BaAsH (R3m)

This crystal was modelled from BaPH (R3m) by replacing P by As.

We optimised the atoms and lattice with plane-wave r2SCAN in VASP, keeping the symmetry. We then ran the hybrid HSE06 (VASP) on the result.

Computing times, on virtual CPUs of a shared Intel Xeon server
Method | k-points | One run
r2SCAN (VASP) | 7×7×7 | not given
GLLB-SC (GPAW) | 7×7×7 | 27 s on 2 CPUs
r2SCAN-L (VASP) | 7×7×7 | not given
HSE06 (VASP) | 4×4×4 | not given
r2SCAN0 (VASP) | 4×4×4 | not given
RPA@r2SCAN (VASP) | n/a | not given
One run is the wall time to compute the 3-atom cell from scratch, at fixed geometry with those k-points, plus any analysis of its bands, orbitals and charges, which differs between methods. The RPA's time for a cell covers about twenty starts of its program, on the primitive cell and several k-meshes, which count as one run.

A mobility here is the drift mobility that phonons alone allow, with no impurities, defects or alloy disorder; a Hall mobility can be 0.6 to 2 times that. It is from the Boltzmann equation at the r2SCAN geometry, with bands fitted to a separate HSE06 run and spin–orbit coupling added. The phonons and couplings are PBEsol's, as the program for them takes no meta-GGA. The phonons are adjusted to match the speeds of sound and zone-centre vibrations of r2SCAN (VASP), and PBEsol's permittivity is lowered by a rule tuned to measured ones. In tests with r2SCAN the mobility was 0.7 to 1.2 times the highest measured one for the purest crystals (Si, Ge, GaAs and InP). Across 33 crystals this ratio was typically 1.3, as it was with PBEsol, and between 0.8 and 5 in four cases out of five. A change of under about 10% can be numerical.

Band gap (eV): r2SCAN gives 0.96, HSE06 gives 1.33
Formation energy (eV/atom): r2SCAN gives −0.910
Volume per atom (Å³): r2SCAN gives 26.35
Electron mobility at 300 K (mean over directions), in cm²/(V s): r2SCAN gives 44.7

In r2SCAN the gap is indirect; the valence edge is mainly As p; the conduction edge is mainly Ba d and As p. r2SCAN0 typically makes a semiconductor's gap 0.7 eV too wide. The hybrid r2SCAN0 in the program VASP disagrees on the band gap, giving 2.15 eV. LDA in the program GPAW disagrees on the band gap, giving 0.32 eV.

At 0 K, r2SCAN finds no imaginary vibration at the zone centre. The RPA's numerical error is about 5 meV per atom in a crystal with a clear gap and 15 in one without, or at times three times that, so it doesn't resolve smaller differences. In RPA@r2SCAN (VASP), at the r2SCAN geometry, this crystal's formation energy from the elements is −0.850 eV/atom.

The crystal is trigonal (R3m). Its primitive cell in POSCAR format:
BaAsH
1.0
2.5103 1.4493 3.6213
-2.5103 1.4493 3.6213
0 -2.8987 3.6213
H As Ba
1 1 1
Direct
0.3574 0.3574 0.3574
0.4995 0.4995 0.4995
0.0017 0.0017 0.0017